Relaxed structures: BaSrZrTiO6

Biaxial strain was applied to BaSrZrTiO6 in the (001) plane. Positive strain is tensile. Indices refer to the conventional cell of the ordered crystal (Pmm2). The atoms and the rest of the lattice relaxed, so that the only stress is the imposed one.

BaSrZrTiO6 (Pmm2), relaxed in r2SCAN (doubtful):
{"group": "Pmm2", "cell": {"a": 4.078, "b": 16.104, "c": 4.151}, "sites": [["Ba", "2g", 0, 0.1225, 0.0061], ["O", "1a", 0, 0, 0.489], ["O", "1b", 0, 0.5, 0.4953], ["O", "1c", 0.5, 0, 0.9667], ["O", "1d", 0.5, 0.5, 0.9746], ["O", "2g", 0, 0.2561, 0.4789], ["O", "2h", 0.5, 0.1208, 0.4822], ["O", "2h", 0.5, 0.2557, 0.9904], ["O", "2h", 0.5, 0.3829, 0.4668], ["Sr", "2g", 0, 0.3832, 0.0385], ["Ti", "1c", 0.5, 0, 0.5288], ["Ti", "1d", 0.5, 0.5, 0.5382], ["Zr", "2h", 0.5, 0.2539, 0.5006]]}

BaSrZrTiO6 (Pmm2), relaxed in PBEsol:
{"group": "Pmm2", "cell": {"a": 4.055, "b": 16.013, "c": 4.135}, "sites": [["Ba", "2g", 0, 0.1222, 0.0087], ["O", "1a", 0, 0, 0.489], ["O", "1b", 0, 0.5, 0.4955], ["O", "1c", 0.5, 0, 0.9693], ["O", "1d", 0.5, 0.5, 0.9774], ["O", "2g", 0, 0.2557, 0.4691], ["O", "2h", 0.5, 0.1208, 0.4805], ["O", "2h", 0.5, 0.2548, 0.9893], ["O", "2h", 0.5, 0.3827, 0.4634], ["Sr", "2g", 0, 0.3832, 0.0469], ["Ti", "1c", 0.5, 0, 0.5289], ["Ti", "1d", 0.5, 0.5, 0.5397], ["Zr", "2h", 0.5, 0.2534, 0.502]]}

BaSrZrTiO6 (Pmm2), +1.5% biaxial strain in the (001) plane, relaxed in r2SCAN (doubtful):
{"group": "Pmm2", "cell": {"a": 4.14, "b": 16.346, "c": 4.103}, "sites": [["Ba", "2g", 0, 0.3779, 0.0038], ["O", "1a", 0, 0, 0.4935], ["O", "1b", 0, 0.5, 0.4893], ["O", "1c", 0.5, 0, 0.9754], ["O", "1d", 0.5, 0.5, 0.9688], ["O", "2g", 0, 0.2433, 0.4854], ["O", "2h", 0.5, 0.1171, 0.4711], ["O", "2h", 0.5, 0.2451, 0.9916], ["O", "2h", 0.5, 0.3794, 0.484], ["Sr", "2g", 0, 0.1165, 0.0334], ["Ti", "1c", 0.5, 0, 0.5335], ["Ti", "1d", 0.5, 0.5, 0.5256], ["Zr", "2h", 0.5, 0.246, 0.4974]]}

BaSrZrTiO6 (Pmm2), +1.5% biaxial strain in the (001) plane, relaxed in PBEsol:
{"group": "Pmm2", "cell": {"a": 4.115, "b": 16.254, "c": 4.085}, "sites": [["Ba", "2g", 0, 0.3782, 0.0056], ["O", "1a", 0, 0, 0.4929], ["O", "1b", 0, 0.5, 0.4893], ["O", "1c", 0.5, 0, 0.9775], ["O", "1d", 0.5, 0.5, 0.9714], ["O", "2g", 0, 0.2434, 0.4793], ["O", "2h", 0.5, 0.1173, 0.467], ["O", "2h", 0.5, 0.2463, 0.9907], ["O", "2h", 0.5, 0.3794, 0.4825], ["Sr", "2g", 0, 0.1165, 0.0418], ["Ti", "1c", 0.5, 0, 0.5339], ["Ti", "1d", 0.5, 0.5, 0.5251], ["Zr", "2h", 0.5, 0.2465, 0.4979]]}

BaSrZrTiO6 (Pmm2), +3% biaxial strain in the (001) plane, relaxed in r2SCAN (doubtful):
{"group": "Pmm2", "cell": {"a": 4.201, "b": 16.588, "c": 4.064}, "sites": [["Ba", "2g", 0, 0.3785, 0.0027], ["O", "1a", 0, 0, 0.4922], ["O", "1b", 0, 0.5, 0.4898], ["O", "1c", 0.5, 0, 0.9761], ["O", "1d", 0.5, 0.5, 0.9708], ["O", "2g", 0, 0.2422, 0.4874], ["O", "2h", 0.5, 0.1169, 0.4738], ["O", "2h", 0.5, 0.2464, 0.9921], ["O", "2h", 0.5, 0.3796, 0.4856], ["Sr", "2g", 0, 0.1161, 0.0312], ["Ti", "1c", 0.5, 0, 0.53], ["Ti", "1d", 0.5, 0.5, 0.5235], ["Zr", "2h", 0.5, 0.2457, 0.4959]]}

BaSrZrTiO6 (Pmm2), +3% biaxial strain in the (001) plane, relaxed in PBEsol:
{"group": "Pmm2", "cell": {"a": 4.176, "b": 16.494, "c": 4.044}, "sites": [["Ba", "2g", 0, 0.3789, 0.0036], ["O", "1a", 0, 0, 0.4908], ["O", "1b", 0, 0.5, 0.4899], ["O", "1c", 0.5, 0, 0.9775], ["O", "1d", 0.5, 0.5, 0.9738], ["O", "2g", 0, 0.2408, 0.4845], ["O", "2h", 0.5, 0.1172, 0.4683], ["O", "2h", 0.5, 0.2499, 0.9914], ["O", "2h", 0.5, 0.3796, 0.4848], ["Sr", "2g", 0, 0.1161, 0.0397], ["Ti", "1c", 0.5, 0, 0.5291], ["Ti", "1d", 0.5, 0.5, 0.5222], ["Zr", "2h", 0.5, 0.2463, 0.4958]]}

BaSrZrTiO6 (Pmm2), +4.5% biaxial strain in the (001) plane, relaxed in r2SCAN (doubtful):
{"group": "Pmm2", "cell": {"a": 4.262, "b": 16.829, "c": 4.027}, "sites": [["Ba", "2g", 0, 0.3792, 0.0022], ["O", "1a", 0, 0, 0.491], ["O", "1b", 0, 0.5, 0.4905], ["O", "1c", 0.5, 0, 0.9765], ["O", "1d", 0.5, 0.5, 0.9731], ["O", "2g", 0, 0.2395, 0.4884], ["O", "2h", 0.5, 0.1166, 0.4746], ["O", "2h", 0.5, 0.2498, 0.9922], ["O", "2h", 0.5, 0.3799, 0.487], ["Sr", "2g", 0, 0.1156, 0.0307], ["Ti", "1c", 0.5, 0, 0.5267], ["Ti", "1d", 0.5, 0.5, 0.5216], ["Zr", "2h", 0.5, 0.2451, 0.4949]]}

BaSrZrTiO6 (Pmm2), +4.5% biaxial strain in the (001) plane, relaxed in PBEsol:
{"group": "Pmm2", "cell": {"a": 4.237, "b": 16.734, "c": 3.995}, "sites": [["Ba", "2g", 0, 0.3802, 0.002], ["O", "1a", 0, 0, 0.49], ["O", "1b", 0, 0.5, 0.4912], ["O", "1c", 0.5, 0, 0.9785], ["O", "1d", 0.5, 0.5, 0.9778], ["O", "2g", 0, 0.2368, 0.4873], ["O", "2h", 0.5, 0.1168, 0.469], ["O", "2h", 0.5, 0.2558, 0.9918], ["O", "2h", 0.5, 0.3802, 0.4872], ["Sr", "2g", 0, 0.1151, 0.0379], ["Ti", "1c", 0.5, 0, 0.5243], ["Ti", "1d", 0.5, 0.5, 0.5186], ["Zr", "2h", 0.5, 0.2456, 0.4945]]}

BaSrZrTiO6 (Pmm2), +4.5% biaxial strain in the (001) plane, other dimensions held, relaxed in r2SCAN (doubtful):
{"group": "Pmm2", "cell": {"a": 4.262, "b": 16.829, "c": 4.151}, "sites": [["Ba", "2g", 0, 0.3788, 0.0078], ["O", "1a", 0, 0, 0.4838], ["O", "1b", 0, 0.5, 0.4879], ["O", "1c", 0.5, 0, 0.9645], ["O", "1d", 0.5, 0.5, 0.9607], ["O", "2g", 0, 0.2429, 0.4805], ["O", "2h", 0.5, 0.1168, 0.4665], ["O", "2h", 0.5, 0.2464, 0.9892], ["O", "2h", 0.5, 0.3797, 0.4835], ["Sr", "2g", 0, 0.1162, 0.055], ["Ti", "1c", 0.5, 0, 0.5345], ["Ti", "1d", 0.5, 0.5, 0.5292], ["Zr", "2h", 0.5, 0.2457, 0.4971]]}

BaSrZrTiO6 (Pmm2), +4.5% biaxial strain in the (001) plane, other dimensions held, relaxed in PBEsol:
{"group": "Pmm2", "cell": {"a": 4.237, "b": 16.734, "c": 4.135}, "sites": [["Ba", "2g", 0, 0.3791, 0.0102], ["O", "1a", 0, 0, 0.4812], ["O", "1b", 0, 0.5, 0.487], ["O", "1c", 0.5, 0, 0.9656], ["O", "1d", 0.5, 0.5, 0.9626], ["O", "2g", 0, 0.2432, 0.4752], ["O", "2h", 0.5, 0.1171, 0.4621], ["O", "2h", 0.5, 0.2486, 0.9879], ["O", "2h", 0.5, 0.3798, 0.4814], ["Sr", "2g", 0, 0.1163, 0.0668], ["Ti", "1c", 0.5, 0, 0.5341], ["Ti", "1d", 0.5, 0.5, 0.5281], ["Zr", "2h", 0.5, 0.2467, 0.4969]]}
